Relaxed structures: Bi5S8

One point defect at a time was put into Bi5S8: S vacancy (4-fold site); Bi vacancy (6-fold site); Bi interstitial. The perfect cell has 26 atoms. Its lattice was held, and the atoms relaxed.

Bi5S8 (F-43m), relaxed in r2SCAN:
{"group": "F-43m", "cell": {"a": 11.64}, "sites": [["Bi", "4a", 0, 0, 0], ["Bi", "16e", 0.1172, 0.1172, 0.3828], ["S", "16e", 0.1162, 0.1162, 0.6162], ["S", "16e", 0.129, 0.129, 0.129]]}

Bi5S8 (F-43m), relaxed in PBEsol:
{"group": "F-43m", "cell": {"a": 11.533}, "sites": [["Bi", "4a", 0, 0, 0], ["Bi", "16e", 0.1175, 0.1175, 0.6175], ["S", "16e", 0.1176, 0.1176, 0.3824], ["S", "16e", 0.1301, 0.1301, 0.8699]]}

A neutral S vacancy (4-fold site) in Bi5S8 (F-43m), 26-atom cell, relaxed in r2SCAN:
25
Lattice="0 -5.82 -5.82 0 -5.82 5.82 -11.6399 0 0" pbc="T T T"
Bi -4.455 -4.508 -4.455
S -7.218 -4.574 -4.45
S -1.295 -7.069 -1.513
Bi -1.291 -4.368 -1.452
Bi -10.26 -7.196 -1.365
S -7.229 -7.249 -1.358
S -10.258 -4.455 -1.365
S -4.414 -4.388 -1.432
Bi -4.455 -1.365 -1.312
S -7.218 -1.37 -1.246
Bi -0.07 -0.019 0.019
Bi -5.635 -5.981 0.161
S -1.295 -4.307 1.249
S -1.601 -9.955 1.348
Bi -1.432 -7.084 1.264
S -4.203 -1.263 1.263
S -10.541 -7.252 1.432
Bi -10.26 -4.455 1.376
S -7.229 -4.462 1.429
Bi -7.245 -1.457 1.457
S -9.916 -1.613 1.613
S -1.601 -7.168 4.135
S -10.262 -4.327 4.327
Bi -7.268 -4.516 4.516
S -4.544 -4.481 4.481

A neutral S vacancy (4-fold site) in Bi5S8 (F-43m), 26-atom cell, relaxed in PBEsol:
25
Lattice="0 -5.7667 -5.7667 0 -5.7667 5.7667 -11.5333 0 0" pbc="T T T"
S -7.156 -4.5 -4.412
Bi -4.411 -4.461 -4.408
S -1.308 -7.045 -1.487
S -7.174 -7.191 -1.372
Bi -10.174 -7.125 -1.355
S -10.175 -4.395 -1.371
S -4.364 -4.341 -1.425
Bi -1.31 -4.328 -1.439
S -7.156 -1.355 -1.267
Bi -4.411 -1.358 -1.305
Bi -0.033 -0.018 0.018
Bi -5.587 -5.93 0.163
Bi -1.429 -7.023 1.256
S -1.308 -4.28 1.278
S -4.203 -1.28 1.28
S -1.575 -9.894 1.393
S -10.428 -7.195 1.428
Bi -10.174 -4.412 1.359
S -7.174 -4.394 1.425
Bi -7.17 -1.423 1.423
S -9.869 -1.583 1.583
S -1.575 -7.16 4.128
S -10.1 -4.266 4.266
Bi -7.185 -4.442 4.442
S -4.451 -4.433 4.433

A neutral Bi vacancy (6-fold site) in Bi5S8 (F-43m), 26-atom cell, relaxed in r2SCAN:
25
Lattice="0 -5.82 -5.82 0 -5.82 5.82 -11.6399 0 0" pbc="T T T"
S -7.201 -4.501 -4.414
S -1.39 -4.402 -4.332
S -7.29 -7.309 -1.415
S -4.328 -4.395 -1.425
S -1.39 -1.488 -1.418
Bi -10.165 -7.225 -1.316
S -1.301 -7.188 -1.306
S -10.268 -4.521 -1.299
Bi -1.342 -4.512 -1.308
S -7.201 -1.406 -1.319
Bi -5.913 -5.759 -0.061
Bi -4.639 -10.215 1.2
Bi -7.187 -1.272 1.272
S -4.498 -1.281 1.281
S -10.275 -7.195 1.375
S -4.431 -7.215 1.395
Bi -1.35 -7.193 1.373
Bi -10.165 -4.504 1.405
S -1.301 -4.514 1.368
S -10.167 -1.445 1.445
S -7.29 -4.405 1.489
Bi -4.639 -7.02 4.395
S -10.165 -4.375 4.375
S -4.443 -4.452 4.452
Bi -11.611 -5.795 5.795

A neutral Bi vacancy (6-fold site) in Bi5S8 (F-43m), 26-atom cell, relaxed in PBEsol:
25
Lattice="0 -5.7667 -5.7667 0 -5.7667 5.7667 -11.5333 0 0" pbc="T T T"
S -7.127 -4.482 -4.297
S -1.441 -4.332 -4.289
S -7.228 -7.272 -1.446
S -4.266 -4.336 -1.431
S -1.441 -1.477 -1.435
Bi -10.089 -7.142 -1.345
S -1.311 -7.114 -1.335
S -10.168 -4.429 -1.337
Bi -1.335 -4.434 -1.333
S -7.127 -1.47 -1.285
Bi -5.86 -5.718 -0.049
Bi -4.56 -10.147 1.243
S -1.311 -4.432 1.348
Bi -7.115 -1.309 1.309
S -4.43 -1.322 1.322
S -4.38 -7.199 1.432
S -10.171 -7.118 1.352
Bi -1.352 -7.119 1.352
Bi -10.089 -4.422 1.375
S -10.022 -1.429 1.429
S -7.228 -4.32 1.505
S -10.06 -4.273 4.273
Bi -4.56 -7.01 4.38
S -4.401 -4.433 4.433
Bi -11.507 -5.716 5.716

A neutral Bi interstitial in Bi5S8 (F-43m), 26-atom cell, relaxed in r2SCAN:
27
Lattice="0 -5.82 -5.82 0 -5.82 5.82 -11.6399 0 0" pbc="T T T"
S -4.535 -7.111 -4.512
S -1.716 -4.481 -4.273
S -7.433 -7.089 -1.791
S -10.426 -4.619 -1.661
Bi -10.34 -7.366 -1.634
Bi -7.335 -4.503 -1.605
Bi -1.48 -4.652 -1.481
S -4.582 -4.367 -1.463
S -1.442 -1.691 -1.529
S -1.46 -7.354 -1.403
S -7.317 -10.299 1.107
S -10.18 -7.354 1.07
Bi -10.161 -4.652 1.149
S -7.058 -4.366 1.128
S -10.199 -1.689 1.197
Bi -7.315 -1.371 1.218
Bi -4.431 -10.31 1.254
Bi -1.3 -7.366 1.301
S -1.213 -4.619 1.329
Bi -4.308 -4.503 1.272
S -4.207 -7.09 1.458
S -9.923 -4.48 3.941
S -7.105 -7.109 4.179
Bi -7.21 -4.489 4.233
Bi -4.324 -7.192 4.269
S -4.321 -4.48 4.38
Bi -0.001 -5.853 5.654

A neutral Bi interstitial in Bi5S8 (F-43m), 26-atom cell, relaxed in PBEsol:
27
Lattice="0 -5.7667 -5.7667 0 -5.7667 5.7667 -11.5333 0 0" pbc="T T T"
S -1.667 -4.405 -4.272
S -7.343 -7.069 -1.745
Bi -10.228 -7.304 -1.608
S -10.284 -4.539 -1.632
Bi -7.288 -4.451 -1.621
S -1.457 -1.687 -1.553
Bi -1.469 -4.599 -1.476
S -4.514 -4.313 -1.484
S -1.445 -7.291 -1.425
S -7.222 -10.185 1.143
S -10.089 -7.292 1.095
Bi -10.064 -4.6 1.146
S -7.018 -4.314 1.154
S -10.076 -1.689 1.223
Bi -7.23 -1.393 1.215
Bi -4.399 -10.192 1.254
Bi -1.306 -7.304 1.278
Bi -4.245 -4.45 1.291
S -1.249 -4.539 1.301
S -4.454 -1.318 1.285
S -4.19 -7.068 1.416
S -9.868 -4.406 3.942
Bi -4.303 -7.16 4.223
S -7.079 -7.085 4.153
Bi -7.136 -4.426 4.184
S -4.312 -4.418 4.295
Bi 0 -5.815 5.602
